Relaxed structures: MgTaRu2

In MgTaRu2, every Ru atom was replaced by Ni, Cu or Rh. Each began in the structure of MgTaRu2, and the atoms and the lattice relaxed within its symmetry.

MgTaRu2 (Fm-3m), relaxed in BEEF-vdW (VASP):
{"group": "Fm-3m", "cell": {"a": 6.278}, "sites": [["Mg", "4a", 0, 0, 0], ["Ru", "8c", 0.25, 0.25, 0.25], ["Ta", "4b", 0, 0, 0.5]]}

MgTaNi2 (Fm-3m), relaxed in PBEsol (VASP):
{"group": "Fm-3m", "cell": {"a": 6.019}, "sites": [["Mg", "4a", 0, 0, 0], ["Ni", "8c", 0.25, 0.25, 0.25], ["Ta", "4b", 0, 0, 0.5]]}

MgTaNi2 (Fm-3m), relaxed in BEEF-vdW (VASP):
{"group": "Fm-3m", "cell": {"a": 6.111}, "sites": [["Mg", "4a", 0, 0, 0], ["Ni", "8c", 0.25, 0.25, 0.25], ["Ta", "4b", 0, 0, 0.5]]}

MgTaNi2 (Fm-3m), relaxed in LDA (Quantum ESPRESSO):
{"group": "Fm-3m", "cell": {"a": 5.953}, "sites": [["Mg", "4a", 0, 0, 0], ["Ni", "8c", 0.25, 0.25, 0.25], ["Ta", "4b", 0, 0, 0.5]]}

MgTaCu2 (Fm-3m), relaxed in PBEsol (VASP):
{"group": "Fm-3m", "cell": {"a": 6.141}, "sites": [["Cu", "8c", 0.25, 0.25, 0.25], ["Mg", "4a", 0, 0, 0], ["Ta", "4b", 0, 0, 0.5]]}

MgTaCu2 (Fm-3m), relaxed in BEEF-vdW (VASP):
{"group": "Fm-3m", "cell": {"a": 6.243}, "sites": [["Cu", "8c", 0.25, 0.25, 0.25], ["Mg", "4a", 0, 0, 0], ["Ta", "4b", 0, 0, 0.5]]}

MgTaCu2 (Fm-3m), relaxed in LDA (Quantum ESPRESSO):
{"group": "Fm-3m", "cell": {"a": 6.063}, "sites": [["Cu", "8c", 0.25, 0.25, 0.25], ["Mg", "4a", 0, 0, 0], ["Ta", "4b", 0, 0, 0.5]]}

MgTaRh2 (Fm-3m), relaxed in BEEF-vdW (VASP):
{"group": "Fm-3m", "cell": {"a": 6.312}, "sites": [["Mg", "4a", 0, 0, 0], ["Rh", "8c", 0.25, 0.25, 0.25], ["Ta", "4b", 0, 0, 0.5]]}

MgTaRh2 (Fm-3m), relaxed in LDA (Quantum ESPRESSO):
{"group": "Fm-3m", "cell": {"a": 6.169}, "sites": [["Mg", "4a", 0, 0, 0], ["Rh", "8c", 0.25, 0.25, 0.25], ["Ta", "4b", 0, 0, 0.5]]}

MgTaNi2 (Fm-3m), held on the lattice of MgTaRu2, spin-polarized, relaxed in r2SCAN (VASP):
{"group": "Fm-3m", "cell": {"a": 6.225}, "sites": [["Mg", "4a", 0, 0, 0], ["Ni", "8c", 0.25, 0.25, 0.25], ["Ta", "4b", 0, 0, 0.5]]}

MgTaNi2 (Fm-3m), held on the lattice of MgTaRu2, spin-polarized, relaxed in PBEsol (VASP):
{"group": "Fm-3m", "cell": {"a": 6.195}, "sites": [["Mg", "4a", 0, 0, 0], ["Ni", "8c", 0.25, 0.25, 0.25], ["Ta", "4b", 0, 0, 0.5]]}

MgTaNi2 (Fm-3m), held on the lattice of MgTaRu2, spin-polarized, relaxed in BEEF-vdW (VASP):
{"group": "Fm-3m", "cell": {"a": 6.278}, "sites": [["Mg", "4a", 0, 0, 0], ["Ni", "8c", 0.25, 0.25, 0.25], ["Ta", "4b", 0, 0, 0.5]]}

MgTaNi2 (Fm-3m), held on the lattice of MgTaRu2, spin-polarized, relaxed in LDA (Quantum ESPRESSO):
{"group": "Fm-3m", "cell": {"a": 6.143}, "sites": [["Mg", "4a", 0, 0, 0], ["Ni", "8c", 0.25, 0.25, 0.25], ["Ta", "4b", 0, 0, 0.5]]}
